Relaxed structures: ZrTi4N5

Biaxial strain was applied to ZrTi4N5 in the (001) plane. Positive strain is tensile. The atoms and the rest of the lattice relaxed, so that the only stress is the imposed one.

ZrTi4N5 (I4/m), relaxed in r2SCAN (VASP):
{"group": "I4/m", "cell": {"a": 6.826, "c": 4.337}, "sites": [["N", "2b", 0, 0, 0.5], ["N", "8h", 0.1027, 0.3075, 0], ["Ti", "8h", 0.0975, 0.3034, 0.5], ["Zr", "2a", 0, 0, 0]]}

ZrTi4N5 (I4/m), -1% biaxial strain in the (001) plane, relaxed in r2SCAN (VASP):
{"group": "I4/m", "cell": {"a": 6.758, "c": 4.355}, "sites": [["N", "2b", 0, 0, 0.5], ["N", "8h", 0.1028, 0.3079, 0], ["Ti", "8h", 0.0981, 0.3028, 0.5], ["Zr", "2a", 0, 0, 0]]}

ZrTi4N5 (I4/m), -1% biaxial strain in the (001) plane, relaxed in PBEsol (VASP):
{"group": "I4/m", "cell": {"a": 6.704, "c": 4.32}, "sites": [["N", "2b", 0, 0, 0.5], ["N", "8h", 0.1028, 0.3085, 0], ["Ti", "8h", 0.0989, 0.3025, 0.5], ["Zr", "2a", 0, 0, 0]]}

ZrTi4N5 (I4/m), +1% biaxial strain in the (001) plane, relaxed in r2SCAN (VASP):
{"group": "I4/m", "cell": {"a": 6.894, "c": 4.318}, "sites": [["N", "2b", 0, 0, 0.5], ["N", "8h", 0.1026, 0.307, 0], ["Ti", "8h", 0.0968, 0.3042, 0.5], ["Zr", "2a", 0, 0, 0]]}

ZrTi4N5 (I4/m), +1% biaxial strain in the (001) plane, relaxed in PBEsol (VASP):
{"group": "I4/m", "cell": {"a": 6.84, "c": 4.287}, "sites": [["N", "2b", 0, 0, 0.5], ["N", "8h", 0.1027, 0.3077, 0], ["Ti", "8h", 0.0979, 0.3039, 0.5], ["Zr", "2a", 0, 0, 0]]}

ZrTi4N5 (I4/m), +2% biaxial strain in the (001) plane, relaxed in r2SCAN (VASP):
{"group": "I4/m", "cell": {"a": 6.963, "c": 4.298}, "sites": [["N", "2b", 0, 0, 0.5], ["N", "8h", 0.1025, 0.3065, 0], ["Ti", "8h", 0.0959, 0.3053, 0.5], ["Zr", "2a", 0, 0, 0]]}

ZrTi4N5 (I4/m), +2% biaxial strain in the (001) plane, relaxed in PBEsol (VASP):
{"group": "I4/m", "cell": {"a": 6.907, "c": 4.269}, "sites": [["N", "2b", 0, 0, 0.5], ["N", "8h", 0.1026, 0.3072, 0], ["Ti", "8h", 0.0972, 0.3049, 0.5], ["Zr", "2a", 0, 0, 0]]}

ZrTi4N5 (I4/m), +2% biaxial strain in the (001) plane, other dimensions held, relaxed in r2SCAN (VASP):
{"group": "I4/m", "cell": {"a": 6.963, "c": 4.337}, "sites": [["N", "2b", 0, 0, 0.5], ["N", "8h", 0.1022, 0.3066, 0], ["Ti", "8h", 0.0956, 0.3048, 0.5], ["Zr", "2a", 0, 0, 0]]}

ZrTi4N5 (I4/m), +2% biaxial strain in the (001) plane, other dimensions held, relaxed in PBEsol (VASP):
{"group": "I4/m", "cell": {"a": 6.907, "c": 4.304}, "sites": [["N", "2b", 0, 0, 0.5], ["N", "8h", 0.1024, 0.3073, 0], ["Ti", "8h", 0.0969, 0.3045, 0.5], ["Zr", "2a", 0, 0, 0]]}
